Relaxed structures: K2Sb4S7

In K2Sb4S7, every Sb atom was replaced by P, As or Bi. Each began in the structure of K2Sb4S7, and the atoms and the lattice relaxed within its symmetry.

K2P4S7 (C2/c), relaxed in PBEsol (VASP):
{"group": "C2/c", "cell": {"a": 9.633, "b": 7.534, "c": 17.196, "beta": 90.05}, "sites": [["K", "8f", 0.1703, 0.3655, 0.693], ["P", "8f", 0.0418, 0.1577, 0.1346], ["P", "8f", 0.1421, 0.4979, 0.4575], ["S", "4e", 0, 0.0367, 0.25], ["S", "8f", 0.0095, 0.3019, 0.5264], ["S", "8f", 0.0888, 0.3878, 0.3428], ["S", "8f", 0.2428, 0.2524, 0.1353]]}

K2As4S7 (C2/c), relaxed in PBEsol (VASP):
{"group": "C2/c", "cell": {"a": 9.753, "b": 7.54, "c": 17.234, "beta": 92.96}, "sites": [["As", "8f", 0.0193, 0.1498, 0.1225], ["As", "8f", 0.1574, 0.464, 0.9628], ["K", "8f", 0.1683, 0.3597, 0.701], ["S", "4e", 0, 0.0265, 0.25], ["S", "8f", 0.0251, 0.285, 0.532], ["S", "8f", 0.1007, 0.3967, 0.3444], ["S", "8f", 0.2338, 0.2637, 0.1249]]}

K2Bi4S7 (C2/c), relaxed in PBEsol (VASP):
{"group": "C2/c", "cell": {"a": 10.614, "b": 7.762, "c": 17.841, "beta": 95.03}, "sites": [["Bi", "8f", 0.0043, 0.1146, 0.1167], ["Bi", "8f", 0.165, 0.4603, 0.968], ["K", "8f", 0.1662, 0.3729, 0.709], ["S", "4e", 0, 0.032, 0.75], ["S", "8f", 0.0343, 0.2736, 0.5415], ["S", "8f", 0.1153, 0.3774, 0.3407], ["S", "8f", 0.2211, 0.2678, 0.1232]]}

K2As4S7 (C2/c), held on the lattice of K2Sb4S7, relaxed in r2SCAN (VASP):
{"group": "C2/c", "cell": {"a": 10.208, "b": 8.065, "c": 17.737, "beta": 94.71}, "sites": [["As", "8f", 0.0313, 0.1487, 0.1307], ["As", "8f", 0.1439, 0.4958, 0.9631], ["K", "8f", 0.1786, 0.3924, 0.7003], ["S", "4e", 0, 0.0295, 0.25], ["S", "8f", 0.0235, 0.3128, 0.5355], ["S", "8f", 0.0981, 0.3774, 0.3469], ["S", "8f", 0.2311, 0.2472, 0.1356]]}

K2As4S7 (C2/c), held on the lattice of K2Sb4S7, relaxed in PBEsol (VASP):
{"group": "C2/c", "cell": {"a": 10.043, "b": 7.875, "c": 17.507, "beta": 95.73}, "sites": [["As", "8f", 0.0257, 0.1568, 0.125], ["As", "8f", 0.1499, 0.4739, 0.9642], ["K", "8f", 0.1801, 0.3769, 0.6997], ["S", "4e", 0, 0.0417, 0.25], ["S", "8f", 0.0271, 0.2992, 0.5323], ["S", "8f", 0.094, 0.394, 0.3464], ["S", "8f", 0.2367, 0.2523, 0.1284]]}
